Relaxed structures: VGe3

A uniaxial stress strained VGe3 along [111]. Positive strain is tensile. The atoms and the rest of the lattice relaxed, so that the only stress is the imposed one.

VGe3 (Pm-3n), -1.5% uniaxial strain along [111], spin-polarized, relaxed in PBEsol (GPAW):
{"group": "R-3c", "cell": {"a": 7.147, "c": 8.555}, "sites": [["Ge", "18e", 0, 0.2487, 0.75], ["V", "6b", 0, 0, 0]]}

VGe3 (Pm-3n), -0.75% uniaxial strain along [111], spin-polarized, relaxed in PBEsol (GPAW):
{"group": "R-3c", "cell": {"a": 7.12, "c": 8.621}, "sites": [["Ge", "18e", 0, 0.2493, 0.75], ["V", "6b", 0, 0, 0]]}

VGe3 (Pm-3n), +0.75% uniaxial strain along [111], spin-polarized, relaxed in PBEsol (GPAW):
{"group": "R-3c", "cell": {"a": 7.064, "c": 8.751}, "sites": [["Ge", "18e", 0, 0.2506, 0.25], ["V", "6b", 0, 0, 0]]}

VGe3 (Pm-3n), +1.5% uniaxial strain along [111], spin-polarized, relaxed in PBEsol (GPAW):
{"group": "R-3c", "cell": {"a": 7.038, "c": 8.816}, "sites": [["Ge", "18e", 0, 0.2513, 0.25], ["V", "6b", 0, 0, 0]]}

VGe3 (Pm-3n), +1.5% uniaxial strain along [111], other dimensions held, spin-polarized, relaxed in PBEsol (GPAW):
{"group": "R-3c", "cell": {"a": 7.092, "c": 8.816}, "sites": [["Ge", "18e", 0, 0.2511, 0.25], ["V", "6b", 0, 0, 0]]}
